Relaxed structures: AgGaOSe

In AgGaOSe, every Se atom was replaced by S or Te. Each began in the structure of AgGaOSe, and the atoms and the lattice relaxed within its symmetry.

AgGaOSe (R3m), unstable to distortion according to a learned potential, relaxed in PBEsol (VASP):
{"group": "R3m", "cell": {"a": 3.32, "c": 19.237}, "sites": [["Ag", "3a", 0, 0, 0.9942], ["Ga", "3a", 0, 0, 0.5182], ["O", "3a", 0, 0, 0.2275], ["Se", "3a", 0, 0, 0.7601]]}

AgGaOS (R3m), unstable to distortion according to a learned potential, relaxed in PBEsol (VASP):
{"group": "R3m", "cell": {"a": 3.259, "c": 18.398}, "sites": [["Ag", "3a", 0, 0, 0.9978], ["Ga", "3a", 0, 0, 0.5115], ["O", "3a", 0, 0, 0.228], ["S", "3a", 0, 0, 0.7628]]}

AgGaOTe (R3m), unstable to distortion according to a learned potential, relaxed in PBEsol (VASP):
{"group": "R3m", "cell": {"a": 3.125, "c": 26.579}, "sites": [["Ag", "3a", 0, 0, 0.006], ["Ga", "3a", 0, 0, 0.4749], ["O", "3a", 0, 0, 0.7828], ["Te", "3a", 0, 0, 0.2364]]}

AgGaOTe (R3m), held on the lattice of AgGaOSe, relaxed in PBEsol (VASP):
{"group": "R3m", "cell": {"a": 3.32, "c": 19.237}, "sites": [["Ag", "3a", 0, 0, 0.9848], ["Ga", "3a", 0, 0, 0.5291], ["O", "3a", 0, 0, 0.2312], ["Te", "3a", 0, 0, 0.7549]]}
